Relaxed structures: BaSiP2O8

Hydrostatic pressure was applied to BaSiP2O8. The atoms and the lattice relaxed at each pressure.

BaSiP2O8 (C2/m), relaxed in BEEF-vdW (VASP):
{"group": "C2/m", "cell": {"a": 8.003, "b": 5.014, "c": 7.75, "beta": 94.42}, "sites": [["Ba", "2a", 0, 0, 0], ["O", "4i", 0.1805, 0.5, 0.1212], ["O", "4i", 0.2156, 0, 0.555], ["O", "8j", 0.026, 0.2483, 0.3351], ["P", "4i", 0.1363, 0.5, 0.309], ["Si", "2c", 0, 0, 0.5]]}

BaSiP2O8 (C2/m), relaxed in r2SCAN+D4 (our DFT code):
{"group": "C2/m", "cell": {"a": 7.855, "b": 4.969, "c": 7.624, "beta": 94.95}, "sites": [["Ba", "2a", 0, 0, 0], ["O", "4i", 0.1794, 0.5, 0.1202], ["O", "4i", 0.2186, 0, 0.5504], ["O", "8j", 0.0211, 0.2479, 0.3338], ["P", "4i", 0.1328, 0.5, 0.3088], ["Si", "2c", 0, 0, 0.5]]}

BaSiP2O8 (C2/m), at 1.5 GPa, relaxed in r2SCAN (our DFT code):
{"group": "C2/m", "cell": {"a": 7.83, "b": 4.968, "c": 7.601, "beta": 95.13}, "sites": [["Ba", "2a", 0, 0, 0], ["O", "4i", 0.1789, 0.5, 0.1197], ["O", "4i", 0.2194, 0, 0.5494], ["O", "8j", 0.0198, 0.2479, 0.3332], ["P", "4i", 0.1319, 0.5, 0.3085], ["Si", "2c", 0, 0, 0.5]]}

BaSiP2O8 (C2/m), at 1.5 GPa, relaxed in PBEsol (our DFT code):
{"group": "C2/m", "cell": {"a": 7.83, "b": 4.973, "c": 7.545, "beta": 95.02}, "sites": [["Ba", "2a", 0, 0, 0], ["O", "4i", 0.1797, 0.5, 0.1153], ["O", "4i", 0.2201, 0, 0.5482], ["O", "8j", 0.0189, 0.247, 0.3307], ["P", "4i", 0.1321, 0.5, 0.3064], ["Si", "2c", 0, 0, 0.5]]}

BaSiP2O8 (C2/m), at 1.5 GPa, relaxed in BEEF-vdW (VASP):
{"group": "C2/m", "cell": {"a": 7.926, "b": 5.006, "c": 7.684, "beta": 94.82}, "sites": [["Ba", "2a", 0, 0, 0], ["O", "4i", 0.1798, 0.5, 0.1198], ["O", "4i", 0.2179, 0, 0.5519], ["O", "8j", 0.0224, 0.2484, 0.3334], ["P", "4i", 0.1339, 0.5, 0.3082], ["Si", "2c", 0, 0, 0.5]]}

BaSiP2O8 (C2/m), at 1.5 GPa, relaxed in r2SCAN+D4 (our DFT code):
{"group": "C2/m", "cell": {"a": 7.782, "b": 4.963, "c": 7.568, "beta": 95.36}, "sites": [["Ba", "2a", 0, 0, 0], ["O", "4i", 0.1786, 0.5, 0.1192], ["O", "4i", 0.2208, 0, 0.5474], ["O", "8j", 0.0176, 0.2479, 0.3323], ["P", "4i", 0.1305, 0.5, 0.3082], ["Si", "2c", 0, 0, 0.5]]}

BaSiP2O8 (C2/m), at 3 GPa, relaxed in r2SCAN (our DFT code):
{"group": "C2/m", "cell": {"a": 7.76, "b": 4.963, "c": 7.548, "beta": 95.53}, "sites": [["Ba", "2a", 0, 0, 0], ["O", "4i", 0.1781, 0.5, 0.1188], ["O", "4i", 0.2216, 0, 0.5464], ["O", "8j", 0.0163, 0.248, 0.3318], ["P", "4i", 0.1296, 0.5, 0.308], ["Si", "2c", 0, 0, 0.5]]}

BaSiP2O8 (C2/m), at 3 GPa, relaxed in PBEsol (our DFT code):
{"group": "C2/m", "cell": {"a": 7.755, "b": 4.968, "c": 7.491, "beta": 95.44}, "sites": [["Ba", "2a", 0, 0, 0], ["O", "4i", 0.1787, 0.5, 0.1145], ["O", "4i", 0.2225, 0, 0.545], ["O", "8j", 0.0151, 0.2471, 0.3293], ["P", "4i", 0.1296, 0.5, 0.3059], ["Si", "2c", 0, 0, 0.5]]}

BaSiP2O8 (C2/m), at 3 GPa, relaxed in BEEF-vdW (VASP):
{"group": "C2/m", "cell": {"a": 7.852, "b": 5.0, "c": 7.625, "beta": 95.22}, "sites": [["Ba", "2a", 0, 0, 0], ["O", "4i", 0.1789, 0.5, 0.1187], ["O", "4i", 0.2202, 0, 0.5489], ["O", "8j", 0.0189, 0.2484, 0.3318], ["P", "4i", 0.1316, 0.5, 0.3076], ["Si", "2c", 0, 0, 0.5]]}

BaSiP2O8 (C2/m), at 3 GPa, relaxed in r2SCAN+D4 (our DFT code):
{"group": "C2/m", "cell": {"a": 7.713, "b": 4.959, "c": 7.516, "beta": 95.77}, "sites": [["Ba", "2a", 0, 0, 0], ["O", "4i", 0.1777, 0.5, 0.1184], ["O", "4i", 0.223, 0, 0.5445], ["O", "8j", 0.0141, 0.248, 0.3309], ["P", "4i", 0.1282, 0.5, 0.3078], ["Si", "2c", 0, 0, 0.5]]}

BaSiP2O8 (C2/m), at 6 GPa, relaxed in r2SCAN (our DFT code):
{"group": "C2/m", "cell": {"a": 7.629, "b": 4.954, "c": 7.452, "beta": 96.31}, "sites": [["Ba", "2a", 0, 0, 0], ["O", "4i", 0.1764, 0.5, 0.1173], ["O", "4i", 0.2255, 0, 0.5411], ["O", "8j", 0.0098, 0.2482, 0.3292], ["P", "4i", 0.1253, 0.5, 0.3071], ["Si", "2c", 0, 0, 0.5]]}

BaSiP2O8 (C2/m), at 6 GPa, relaxed in PBEsol (our DFT code):
{"group": "C2/m", "cell": {"a": 7.614, "b": 4.958, "c": 7.396, "beta": 96.28}, "sites": [["Ba", "2a", 0, 0, 0], ["O", "4i", 0.1768, 0.5, 0.1132], ["O", "4i", 0.2267, 0, 0.5391], ["O", "8j", 0.008, 0.2474, 0.3268], ["P", "4i", 0.1249, 0.5, 0.3052], ["Si", "2c", 0, 0, 0.5]]}

BaSiP2O8 (C2/m), at 6 GPa, relaxed in BEEF-vdW (VASP):
{"group": "C2/m", "cell": {"a": 7.715, "b": 4.988, "c": 7.521, "beta": 96.01}, "sites": [["Ba", "2a", 0, 0, 0], ["O", "4i", 0.1772, 0.5, 0.117], ["O", "4i", 0.2243, 0, 0.5433], ["O", "8j", 0.0122, 0.2486, 0.3292], ["P", "4i", 0.1272, 0.5, 0.3067], ["Si", "2c", 0, 0, 0.5]]}

BaSiP2O8 (C2/m), at 6 GPa, relaxed in r2SCAN+D4 (our DFT code):
{"group": "C2/m", "cell": {"a": 7.585, "b": 4.95, "c": 7.424, "beta": 96.55}, "sites": [["Ba", "2a", 0, 0, 0], ["O", "4i", 0.1759, 0.5, 0.117], ["O", "4i", 0.2268, 0, 0.5393], ["O", "8j", 0.0077, 0.2483, 0.3285], ["P", "4i", 0.1239, 0.5, 0.307], ["Si", "2c", 0, 0, 0.5]]}
